Relaxed structures: Si3N4

Biaxial strain was applied to Si3N4 in the (0001) plane. Positive strain is tensile. The atoms and the rest of the lattice relaxed, so that the only stress is the imposed one.

Si3N4 (P31c), +0.75% biaxial strain in the (0001) plane, relaxed in PBE (VASP):
{"group": "P31c", "cell": {"a": 7.868, "c": 5.638}, "sites": [["N", "2a", 0, 0, 0.011], ["N", "2b", "1/3", "2/3", 0.3581], ["N", "6c", 0.006, 0.3194, 0.2663], ["N", "6c", 0.0455, 0.6554, 0.0301], ["Si", "6c", 0.0832, 0.57, 0.3035], ["Si", "6c", 0.087, 0.2533, 0.0116]]}

Si3N4 (P31c), +1.5% biaxial strain in the (0001) plane, relaxed in PBE (VASP):
{"group": "P31c", "cell": {"a": 7.926, "c": 5.616}, "sites": [["N", "2a", 0, 0, 0.4888], ["N", "2b", "1/3", "2/3", 0.6433], ["N", "6c", 0.0077, 0.6876, 0.7327], ["N", "6c", 0.0455, 0.3902, 0.9704], ["Si", "6c", 0.0839, 0.5141, 0.6964], ["Si", "6c", 0.0877, 0.8347, 0.9884]]}

Si3N4 (P31c), +1.5% biaxial strain in the (0001) plane, other dimensions held, relaxed in PBE (VASP):
{"group": "P31c", "cell": {"a": 7.926, "c": 5.66}, "sites": [["N", "2a", 0, 0, 0.4883], ["N", "2b", "1/3", "2/3", 0.6443], ["N", "6c", 0.0076, 0.6878, 0.7325], ["N", "6c", 0.0456, 0.3904, 0.9705], ["Si", "6c", 0.0835, 0.5136, 0.6969], ["Si", "6c", 0.0873, 0.8342, 0.988]]}
